Cubic CsKNaUCl6 from first principles

CsKNaUCl6 was modelled from Cs2NaUCl6 (Fm-3m) by replacing 50% of the Cs by K in an ordered pattern.

How was it computed?
We optimised the atoms and lattice with plane-wave PBEsol in our DFT code, keeping the symmetry. We then ran the hybrid HSE06 (VASP) on the result.

Computing times, on virtual CPUs of a shared AMD EPYC server
Method | k-points | One run
PBEsol (our DFT code) | 4×4×4 | 62 s on 1 CPU
r2SCAN (VASP) | 4×4×4 | not given
OFR2 (VASP) | 4×4×4 | not given
HSE06 (VASP) | 2×2×2 | not given
HISS (our DFT code) | 2×2×2 | 1.8 min on 2 CPUs
One run is the wall time to compute the 10-atom cell from scratch, at fixed geometry with those k-points, plus any analysis of its bands, orbitals and charges, which differs between methods.

A machine-learned potential finds that this structure, once disturbed, distorts and gains at least 22 meV per atom. In compounds of U, Np and Pu the orbital moment opposes the spin and is usually the larger, so a spin moment doesn't compare with a measured moment. Spin-orbit coupling is strong in a 5f shell, and a method leaves it out unless its name or settings say otherwise. Spin-orbit coupling splits 5f bands by about 1 eV, so the gaps, masses and densities of states of a method without it are rough. PBEsol: Without a Hubbard U, the 5f levels lie too near the Fermi level, and PBEsol's volumes for magnetic 5f compounds are typically 4 to 5% below the measured ones. HSE06: A partly filled 5f shell can settle in one of several states, which need not be the lowest, nor the same in every cell. Bulk CsKNaUCl6 was computed with parallel spins. At its relaxed geometry under PBEsol, the lower of two antiparallel starts ends within 15 meV per magnetic atom, so the true order is left open.

Where are the atoms?
data_CsKNaUCl6
_symmetry_space_group_name_H-M 'F-43m'
_symmetry_Int_Tables_number 216
_cell_length_a 10.793
_cell_length_b 10.793
_cell_length_c 10.793
_cell_angle_alpha 90
_cell_angle_beta 90
_cell_angle_gamma 90
loop_
_atom_site_label
_atom_site_fract_x
_atom_site_fract_y
_atom_site_fract_z
Na1 0 0 0.5
Cl1 0 0 0.2499
K1 0.25 0.25 0.75
Cs1 0.25 0.25 0.25
U1 0 0 0

What does the calculation predict?
Property | PBEsol | HSE06
Band gap (eV) | 0.34 | 2.36
Formation energy (eV/atom) | −1.816 | n/a
Spin moment per atom (μB) | 0.30 | 0.30
Volume per atom (Å³) | 31.43 | n/a

In PBEsol the valence edge is mainly U f. In VASP, PBEsol gives a band gap of 0.25 eV. The hybrid HISS in our DFT code disagrees on the band gap, giving 3.30 eV.

What is known of its stability?
At 0 K, PBEsol finds it unstable, with imaginary vibration at the zone centre (down to 57i cm⁻¹).